Relaxed structures: Sb16Te3

Biaxial strain was applied to Sb16Te3 in the (0001) plane. Positive strain is tensile. The atoms and the rest of the lattice relaxed, so that the only stress is the imposed one.

Sb16Te3 (R-3m), relaxed in PBE+D3(BJ) (VASP):
{"group": "R-3m", "cell": {"a": 4.318, "c": 106.584}, "sites": [["Sb", "6c", 0, 0, 0.0554], ["Sb", "6c", 0, 0, 0.1047], ["Sb", "6c", 0, 0, 0.1594], ["Sb", "6c", 0, 0, 0.2085], ["Sb", "6c", 0, 0, 0.2634], ["Sb", "6c", 0, 0, 0.3153], ["Sb", "6c", 0, 0, 0.4236], ["Sb", "6c", 0, 0, 0.4726], ["Te", "3a", 0, 0, 0], ["Te", "6c", 0, 0, 0.3674]]}

Sb16Te3 (R-3m), +1% biaxial strain in the (0001) plane, relaxed in PBE+D3(BJ) (VASP):
{"group": "R-3m", "cell": {"a": 4.361, "c": 105.443}, "sites": [["Sb", "6c", 0, 0, 0.0554], ["Sb", "6c", 0, 0, 0.1046], ["Sb", "6c", 0, 0, 0.1594], ["Sb", "6c", 0, 0, 0.2085], ["Sb", "6c", 0, 0, 0.2635], ["Sb", "6c", 0, 0, 0.3153], ["Sb", "6c", 0, 0, 0.4235], ["Sb", "6c", 0, 0, 0.4726], ["Te", "3a", 0, 0, 0], ["Te", "6c", 0, 0, 0.3673]]}

Sb16Te3 (R-3m), +2% biaxial strain in the (0001) plane, relaxed in PBE+D3(BJ) (VASP):
{"group": "R-3m", "cell": {"a": 4.404, "c": 104.315}, "sites": [["Sb", "6c", 0, 0, 0.0553], ["Sb", "6c", 0, 0, 0.1046], ["Sb", "6c", 0, 0, 0.1594], ["Sb", "6c", 0, 0, 0.2085], ["Sb", "6c", 0, 0, 0.2635], ["Sb", "6c", 0, 0, 0.3153], ["Sb", "6c", 0, 0, 0.4235], ["Sb", "6c", 0, 0, 0.4726], ["Te", "3a", 0, 0, 0], ["Te", "6c", 0, 0, 0.3673]]}

Sb16Te3 (R-3m), +3% biaxial strain in the (0001) plane, relaxed in PBE+D3(BJ) (VASP):
{"group": "R-3m", "cell": {"a": 4.447, "c": 103.211}, "sites": [["Sb", "6c", 0, 0, 0.0553], ["Sb", "6c", 0, 0, 0.1046], ["Sb", "6c", 0, 0, 0.1595], ["Sb", "6c", 0, 0, 0.2085], ["Sb", "6c", 0, 0, 0.2636], ["Sb", "6c", 0, 0, 0.3153], ["Sb", "6c", 0, 0, 0.4235], ["Sb", "6c", 0, 0, 0.4726], ["Te", "3a", 0, 0, 0], ["Te", "6c", 0, 0, 0.3673]]}

Sb16Te3 (R-3m), +3% biaxial strain in the (0001) plane, other dimensions held, relaxed in PBE+D3(BJ) (VASP):
{"group": "R-3m", "cell": {"a": 4.447, "c": 106.567}, "sites": [["Sb", "6c", 0, 0, 0.0555], ["Sb", "6c", 0, 0, 0.1044], ["Sb", "6c", 0, 0, 0.1597], ["Sb", "6c", 0, 0, 0.2083], ["Sb", "6c", 0, 0, 0.2638], ["Sb", "6c", 0, 0, 0.3154], ["Sb", "6c", 0, 0, 0.4237], ["Sb", "6c", 0, 0, 0.4724], ["Te", "3a", 0, 0, 0], ["Te", "6c", 0, 0, 0.3668]]}
